Relaxed structures: Sr2CrTaO6

The Cr and Ta atoms of Sr2CrTaO6 were arranged in different patterns on the sites that they share. All patterns used one cell of 20 atoms with 4 of these sites, and the atoms and the lattice relaxed.

Sr2CrTaO6 (I4/m), spin-polarized, not the ground state, relaxed in r2SCAN (VASP):
{"group": "I4/m", "cell": {"a": 5.572, "c": 7.933}, "sites": [["Cr", "2a", 0, 0, 0], ["O", "4e", 0, 0, 0.2501], ["O", "8h", 0.2227, 0.2772, 0.5], ["Sr", "4d", 0, 0.5, 0.25], ["Ta", "2b", 0, 0, 0.5]]}

Sr2CrTaO6 (I4/m), spin-polarized, not the ground state, relaxed in PBEsol (VASP):
{"group": "I4/m", "cell": {"a": 5.536, "c": 7.886}, "sites": [["Cr", "2a", 0, 0, 0], ["O", "4e", 0, 0, 0.2488], ["O", "8h", 0.22, 0.7224, 0], ["Sr", "4d", 0, 0.5, 0.25], ["Ta", "2b", 0, 0, 0.5]]}

Sr2CrTaO6 (P4/mcc), spin-polarized, not the ground state, relaxed in PBEsol (VASP):
{"group": "P4/mcc", "cell": {"a": 5.511, "c": 8.004}, "sites": [["Cr", "2b", 0, 0, 0], ["O", "2a", 0, 0, 0.25], ["O", "2c", 0.5, 0.5, 0.25], ["O", "8m", 0.2201, 0.2809, 0.5], ["Sr", "4f", 0, 0.5, 0.25], ["Ta", "2d", 0.5, 0.5, 0]]}

Sr2CrTaO6 (P4/mbm), spin-polarized, not the ground state, relaxed in PBEsol (VASP):
{"group": "P4/mbm", "cell": {"a": 5.541, "c": 7.881}, "sites": [["Cr", "2a", 0, 0, 0], ["O", "4e", 0, 0, 0.2518], ["O", "4g", 0.2447, 0.7447, 0], ["O", "4h", 0.1983, 0.3017, 0.5], ["Sr", "4f", 0, 0.5, 0.2174], ["Ta", "2b", 0, 0, 0.5]]}
